Trigonal B2Al5As4P3 from first principles

This crystal was modelled from Ga2Al5As4Sb3 (R3m; itself made from AlAs by substitution) by replacing Ga by B, then replacing Sb by P.

r2SCAN: meta-GGA DFT (VASP), gave the structure
HSE06: hybrid DFT (VASP), at the r2SCAN geometry
PBEsol: plane-wave DFT (VASP), relaxed for itself

Computing times, on virtual CPUs of a shared Intel Xeon server
Method | k-points | One run
r2SCAN (VASP) | 9×9×9 | 5.9 min on 8 CPUs
PBEsol (VASP) | 9×9×9 | 2.7 min on 4 CPUs
HSE06 (VASP) | 5×5×5 | 53 min on 16 CPUs
One run is the wall time to compute the 14-atom cell from scratch, at fixed geometry with those k-points, plus any analysis of its bands, orbitals and charges, which differs between methods.

The formation energy's elemental references include orthorhombic P.

Property | Method and value
Band gap (eV) | r2SCAN gives 0.77, HSE06 gives 1.27, PBEsol gives 0.42
Formation energy (eV/atom) | r2SCAN gives −0.353, PBEsol gives −0.205
Volume per atom (Å³) | r2SCAN gives 19.32, PBEsol gives 19.24
Harmonic-mean electron mass (m_e) | r2SCAN gives 0.191, PBEsol gives 0.197
Harmonic-mean hole mass (m_e) | r2SCAN gives 0.35, PBEsol gives 0.33

In r2SCAN the gap is direct; the valence edge is mainly As p; the conduction edge is mainly B s and P s.

At 0 K, the machine-learned potential PET-OMat-S finds no imaginary vibration in a supercell of 56 atoms.

The crystal is trigonal (R3m). Its primitive cell in POSCAR format:
B2Al5As4P3
1.0
1.889 3.2718 0
-1.889 3.2718 0
0 -2.1812 21.8829
Al B As P
5 2 4 3
Direct
0.2847 0.2847 0.8541
0.8631 0.8631 0.5892
0.145 0.145 0.4349
0.4269 0.4269 0.2806
0.7087 0.7087 0.1261
0.9992 0.9992 0.9975
0.5752 0.5752 0.7255
0.3222 0.3222 0.9667
0.182 0.182 0.5461
0.4639 0.4639 0.3917
0.7458 0.7458 0.2374
0.6052 0.6052 0.8155
0.8991 0.8991 0.6972
0.0291 0.0291 0.0874